Relaxed structures: CdBeSSe

In CdBeSSe, every Be atom was replaced by Mg or Zn. Each began in the structure of CdBeSSe, and the atoms and the lattice relaxed within its symmetry.

CdBeSSe (P3m1), relaxed in vdW-DF-cx (Quantum ESPRESSO):
{"group": "P3m1", "cell": {"a": 3.836, "c": 19.721}, "sites": [["Be", "1a", 0, 0, 0.1698], ["Be", "1c", "2/3", "1/3", 0.0202], ["Be", "1c", "2/3", "1/3", 0.3194], ["Cd", "1a", 0, 0, 0.4818], ["Cd", "1a", 0, 0, 0.8631], ["Cd", "1c", "2/3", "1/3", 0.6651], ["S", "1a", 0, 0, 0.6076], ["S", "1a", 0, 0, 0.9898], ["S", "1c", "2/3", "1/3", 0.4247], ["Se", "1a", 0, 0, 0.2829], ["Se", "1c", "2/3", "1/3", 0.1334], ["Se", "1c", "2/3", "1/3", 0.7962]]}

CdZnSSe (P3m1), relaxed in r2SCAN (our DFT code):
{"group": "P3m1", "cell": {"a": 4.062, "c": 20.185}, "sites": [["Cd", "1a", 0, 0, 0.4908], ["Cd", "1a", 0, 0, 0.8485], ["Cd", "1c", "2/3", "1/3", 0.6624], ["S", "1a", 0, 0, 0.6163], ["S", "1a", 0, 0, 0.9741], ["S", "1c", "2/3", "1/3", 0.4451], ["Se", "1a", 0, 0, 0.29], ["Se", "1c", "2/3", "1/3", 0.1288], ["Se", "1c", "2/3", "1/3", 0.793], ["Zn", "1a", 0, 0, 0.1683], ["Zn", "1c", "2/3", "1/3", 0.007], ["Zn", "1c", "2/3", "1/3", 0.3297]]}

CdZnSSe (P3m1), relaxed in PBEsol (our DFT code):
{"group": "P3m1", "cell": {"a": 4.032, "c": 20.026}, "sites": [["Cd", "1a", 0, 0, 0.4912], ["Cd", "1a", 0, 0, 0.8484], ["Cd", "1c", "2/3", "1/3", 0.6623], ["S", "1a", 0, 0, 0.6165], ["S", "1a", 0, 0, 0.9738], ["S", "1c", "2/3", "1/3", 0.4457], ["Se", "1a", 0, 0, 0.2902], ["Se", "1c", "2/3", "1/3", 0.1286], ["Se", "1c", "2/3", "1/3", 0.7929], ["Zn", "1a", 0, 0, 0.1682], ["Zn", "1c", "2/3", "1/3", 0.0063], ["Zn", "1c", "2/3", "1/3", 0.33]]}

CdZnSSe (P3m1), relaxed in vdW-DF-cx (Quantum ESPRESSO):
{"group": "P3m1", "cell": {"a": 4.04, "c": 20.14}, "sites": [["Cd", "1a", 0, 0, 0.491], ["Cd", "1a", 0, 0, 0.8491], ["Cd", "1c", "2/3", "1/3", 0.6626], ["S", "1a", 0, 0, 0.6161], ["S", "1a", 0, 0, 0.9743], ["S", "1c", "2/3", "1/3", 0.4448], ["Se", "1a", 0, 0, 0.2898], ["Se", "1c", "2/3", "1/3", 0.1286], ["Se", "1c", "2/3", "1/3", 0.7929], ["Zn", "1a", 0, 0, 0.1683], ["Zn", "1c", "2/3", "1/3", 0.0068], ["Zn", "1c", "2/3", "1/3", 0.3296]]}
